Relaxed structures: SiC

The crystal structure of SiC was changed from R3m to P63mc, wurtzite or zinc blende. The composition was held, and the atoms and the lattice relaxed within each structure's symmetry.

SiC (R3m), relaxed in PBE+D3 (CP2K):
{"group": "R3m", "cell": {"a": 3.08, "c": 68.062}, "sites": [["C", "3a", 0, 0, 0.0832], ["C", "3a", 0, 0, 0.2314], ["C", "3a", 0, 0, 0.3796], ["C", "3a", 0, 0, 0.4537], ["C", "3a", 0, 0, 0.5278], ["C", "3a", 0, 0, 0.6019], ["C", "3a", 0, 0, 0.676], ["C", "3a", 0, 0, 0.824], ["C", "3a", 0, 0, 0.9722], ["Si", "3a", 0, 0, 0], ["Si", "3a", 0, 0, 0.1111], ["Si", "3a", 0, 0, 0.2593], ["Si", "3a", 0, 0, 0.4074], ["Si", "3a", 0, 0, 0.4815], ["Si", "3a", 0, 0, 0.5556], ["Si", "3a", 0, 0, 0.6297], ["Si", "3a", 0, 0, 0.7037], ["Si", "3a", 0, 0, 0.8519]]}

SiC (F-43m), relaxed in PBE+D3 (CP2K):
{"group": "F-43m", "cell": {"a": 4.36}, "sites": [["C", "4a", 0, 0, 0], ["Si", "4c", 0.25, 0.25, 0.25]]}
